Hexagonal Zr12C6As2PSe3 from first principles

This crystal was built from Ti4C2PSe (P-6m2) by replacing Ti by Zr, then replacing 66.7% of the P by As in an ordered pattern.

How was it computed?
We optimised the atoms and lattice with plane-wave r2SCAN in our DFT code, keeping the symmetry. For comparison we relaxed it with the hybrid HSE06 (our DFT code), PBEsol (our DFT code) and the machine-learned potential SevenNet-0.

Computing times, on virtual CPUs of a shared AMD EPYC server
Method | k-points | One run
r2SCAN (our DFT code) | 6×6×3 | 2.4 min on 1 CPU
r2SCAN (VASP) | 6×6×3 | not given
PBEsol (our DFT code) | 6×6×3 | 73 s on 1 CPU
r2SCAN+SOC (our DFT code) | 6×6×3 | 99 s on 4 CPUs
HSE06 (our DFT code) | 6×6×3 | 81 s on 12 CPUs
SevenNet-0 | n/a | under 1 s on 1 CPU
One run is the wall time to compute the 24-atom cell from scratch, at fixed geometry with those k-points, plus any analysis of its bands, orbitals and charges, which differs between methods.

The formation energy's elemental references include diamond-cubic C and orthorhombic P. HSE06 tends to make a metal's bands too wide and its moments too large, so a GGA is often nearer to measurement. The density of states is a broadened average over interpolated bands, and can be 20% or more from the value at the Fermi level itself.

What does the calculation predict?
Property | Method and value
Formation energy (eV/atom) | r2SCAN gives −1.314, HSE06 gives −1.299, PBEsol gives −1.215, SevenNet-0 gives −1.130
Volume per atom (Å³) | r2SCAN gives 16.39, HSE06 gives 16.12, PBEsol gives 15.89, SevenNet-0 gives 16.55
Bulk modulus (GPa) | SevenNet-0 gives 148
Density of states within 0.4 eV of E_F (states/eV per atom) | r2SCAN gives 0.36, HSE06 gives 0.30, PBEsol gives 0.39

It has no band gap in r2SCAN, and the states at the Fermi level are mainly Zr d. It has none in HSE06 either.

What is known of its stability?
At 0 K, SevenNet-0 finds no imaginary vibration at the zone centre.

Where are the atoms?
Hexagonal, P-62m (No. 189), with a = 6.027 Å, c = 12.504 Å
C 6i (0, 0.3340, 0.2486)
As 2c (1/3, 2/3, 0)
P 1a (0, 0, 0)
Zr 4h (1/3, 2/3, 0.3446), 2e (0, 0, 0.3452), 6i (0, 0.6706, 0.1470)
Se 3g (0, 0.6665, 1/2)